Relaxed structures: SiGe

In SiGe, one Ge atom in 16 was replaced by N, P or Sb. All runs used one cell of 32 atoms, in which the atoms and the lattice relaxed.

N substituting for Ge in SiGe (F-43m), 1 in 16, relaxed in PBE (VASP):
{"group": "I-43m", "cell": {"a": 11.041}, "sites": [["Ge", "6b", 0, 0, 0.5], ["Ge", "24g", 0.0008, 0.2435, 0.2435], ["N", "2a", 0, 0, 0], ["Si", "8c", 0.106, 0.106, 0.894], ["Si", "24g", 0.1249, 0.3718, 0.6282]]}

P substituting for Ge in SiGe (F-43m), 1 in 16, relaxed in PBE (VASP):
{"group": "I-43m", "cell": {"a": 11.15}, "sites": [["Ge", "6b", 0, 0, 0.5], ["Ge", "24g", 0.0017, 0.2488, 0.2488], ["P", "2a", 0, 0, 0], ["Si", "8c", 0.1222, 0.1222, 0.8778], ["Si", "24g", 0.1245, 0.374, 0.626]]}

Sb substituting for Ge in SiGe (F-43m), 1 in 16, relaxed in PBE (VASP):
{"group": "I-43m", "cell": {"a": 11.247}, "sites": [["Ge", "6b", 0, 0, 0.5], ["Ge", "24g", 0.0013, 0.2523, 0.2523], ["Sb", "2a", 0, 0, 0], ["Si", "8c", 0.1337, 0.1337, 0.8663], ["Si", "24g", 0.1241, 0.1241, 0.3754]]}
